Relaxed structures: Nb4Ru

Films of Nb4Ru were cut with (001), (100) or (110) faces. Each has the bulk's composition, and bare surfaces. Indices refer to the conventional cell of the ordered crystal (C2/m). On the cubic axes of the simpler crystal in which Nb and Ru aren't told apart, (001) is of the type {433}, (100) is of the type {211} and (110) is of the type {321}. The in-plane lattice was held at the bulk's, and all atoms relaxed.

Nb4Ru (C2/m), relaxed in PBEsol:
{"group": "C2/m", "cell": {"a": 13.055, "b": 4.474, "c": 2.868, "beta": 98.03}, "sites": [["Nb", "4i", 0.0964, 0.5, 0.3997], ["Nb", "4i", 0.1988, 0, 0.8067], ["Ru", "2a", 0, 0, 0]]}

The (001) surface of Nb4Ru (C2/m), 8.5 Å film, relaxed in r2SCAN:
15
Lattice="4.4965 0 0 -2.2482 6.5557 0 0 0 20.9498" pbc="T T F"
Nb 2.248 1.472 6.754
Nb 2.248 4.395 7.161
Ru 0 0.443 7.774
Nb 0 3.059 8.136
Nb 0 5.795 8.672
Nb 2.248 1.933 9.348
Nb 2.248 4.674 9.922
Ru 0 0.805 10.475
Nb 0 3.491 11.028
Nb 0 6.232 11.601
Nb 2.248 2.37 12.278
Nb 2.248 5.107 12.814
Ru 0 1.167 13.176
Nb 0 3.771 13.789
Nb 2.248 0.137 14.196

The (001) surface of Nb4Ru (C2/m), 8.5 Å film, relaxed in PBEsol:
15
Lattice="4.4742 0 0 -2.2371 6.5277 0 0 0 20.9498" pbc="T T F"
Nb 2.237 1.478 6.795
Nb 2.237 4.354 7.209
Ru 0 0.445 7.803
Nb 0 3.05 8.176
Nb 0 5.777 8.694
Nb 2.237 1.928 9.37
Nb 2.237 4.649 9.927
Ru 0 0.801 10.475
Nb 0 3.481 11.023
Nb 0 6.203 11.579
Nb 2.237 2.354 12.256
Nb 2.237 5.08 12.774
Ru 0 1.158 13.147
Nb 0 3.777 13.741
Nb 2.237 0.125 14.155

The (100) surface of Nb4Ru (C2/m), 12.9 Å film, relaxed in r2SCAN:
10
Lattice="4.4965 0 0 0 2.9132 0 0 0 24.6024" pbc="T T F"
Nb 2.248 2.702 6.659
Nb 0 0.952 7.728
Ru 2.248 1.998 9.022
Nb 0 0.043 10.286
Nb 2.248 1.049 11.678
Nb 0 2 12.924
Nb 2.248 0.092 14.316
Ru 0 1.051 15.58
Nb 2.248 2.096 16.874
Nb 0 0.346 17.944

The (100) surface of Nb4Ru (C2/m), 12.9 Å film, relaxed in PBEsol:
10
Lattice="4.4742 0 0 0 2.8675 0 0 0 24.6024" pbc="T T F"
Nb 2.237 2.725 6.686
Nb 0 0.945 7.753
Ru 2.237 1.972 9.045
Nb 0 0.048 10.296
Nb 2.237 1.035 11.676
Nb 0 1.965 12.926
Nb 2.237 0.085 14.306
Ru 0 1.028 15.557
Nb 2.237 2.055 16.849
Nb 0 0.276 17.916

The (110) surface of Nb4Ru (C2/m), 12.7 Å film, relaxed in r2SCAN:
15
Lattice="2.9132 0.0018 0 -0.9218 6.8689 0 0 0 24.8689" pbc="T T F"
Nb 1.08 0.284 6.684
Nb 0.072 3.053 7.35
Ru 2.076 5.402 8.253
Nb 1.979 1.01 8.988
Nb 1.002 3.473 9.88
Nb 0.065 5.838 10.727
Nb -0.013 1.479 11.588
Ru 1.99 3.93 12.434
Nb 1.079 6.38 13.281
Nb 1.001 2.022 14.142
Nb 0.064 4.387 14.989
Nb -0.913 6.85 15.881
Ru 1.903 2.459 16.616
Nb 0.994 4.806 17.519
Nb 0.908 0.706 18.185

The (110) surface of Nb4Ru (C2/m), 12.7 Å film, relaxed in PBEsol:
15
Lattice="2.8675 0.0001 0 -0.9114 6.8399 0 0 0 24.8689" pbc="T T F"
Nb 1.057 0.294 6.706
Nb 0.067 3.027 7.37
Ru 2.026 5.369 8.268
Nb 1.948 0.998 9.01
Nb 0.979 3.455 9.892
Nb 0.067 5.81 10.737
Nb -0.011 1.474 11.591
Ru 1.956 3.912 12.434
Nb 1.056 6.351 13.278
Nb 0.978 2.014 14.132
Nb 0.065 4.37 14.977
Nb -0.903 6.827 15.859
Ru 1.886 2.455 16.601
Nb 0.978 4.798 17.499
Nb 0.899 0.691 18.163
